Crystal record: Cs2RbTlPd2S4 (Cm)

Cs2RbTlPd2S4 was built from CsRbPdS2 (Imm2) by replacing 50% of the Rb by Tl in an ordered pattern.

Our DFT code relaxed the cell in HSE06, with our DFT code's soft PAW datasets, plane waves to 420 eV, Gaussian smearing of 0.02 eV, and energies, forces and stresses corrected to twice the k-points along each axis by r2SCAN's change. A copy was also relaxed with r2SCAN (our DFT code) and the machine-learned potential MACE-MPA-0.

Computing times, on virtual CPUs of a shared Intel Xeon server
Method | k-points | One run
HSE06 (our DFT code) | 3×3×2 | 5.5 min on 1 CPU
r2SCAN (our DFT code) | 5×5×4 | 3.1 min on 2 CPUs
LAK (VASP) | 5×5×4 | not given
TASK (GPAW) | 5×5×4 | not given
HSEsol (our DFT code) | 3×3×2 | 3 min on 1 CPU
MACE-MPA-0 | n/a | under 1 s on 1 CPU
One run is the wall time to compute the 10-atom cell from scratch, at fixed geometry with those k-points, plus any analysis of its bands, orbitals and charges, which differs between methods. Semilocal runs correct the energies, forces and stresses of HSE06 (our DFT code) and HSEsol (our DFT code) for a coarse k-mesh, and a single run's time leaves them out.

Spin-orbit coupling is left out of the properties listed below, though the crystal holds Tl. The formation energy's elemental references include the S8 molecule. The HSE06 k-mesh is coarse, which can put its gap about 0.05 eV off.

{"space_group": "Cm (No. 8)", "abc_angstrom": [10.737, 7.725, 7.338], "angles": [90, 110.06, 90], "sites": [["S", "4b", 0.1776, 0.3005, 0.8402], ["S", "4b", 0.1854, 0.3054, 0.3418], ["Tl", "2a", 0.4291, 0, 0.7147], ["Rb", "2a", 0.3687, 0, 0.1869], ["Pd", "2a", 0.6818, 0, 0.5893], ["Pd", "2a", 0.6808, 0, 0.0922], ["Cs", "2a", 0.9903, 0, 0.9942], ["Cs", "2a", 0.0147, 0, 0.5045]]}

Property | HSE06 | r2SCAN | MACE-MPA-0
Band gap (eV) | 2.20 | 1.36 | n/a
Formation energy (eV/atom) | −0.868 | −0.915 | −0.745
Volume per atom (Å³) | 28.58 | 28.28 | 29.50
Bulk modulus (GPa) | n/a | n/a | 22

In HSE06 the gap is indirect.

At 0 K, HSE06 finds no imaginary vibration at the zone centre, though the hybrid HSEsol in our DFT code finds almost no stiffness against one strain. Its HSE06 energy of mixing from CsRbPdS2 and CsTlPdS2 in the Imm2 structure is −3 meV/atom.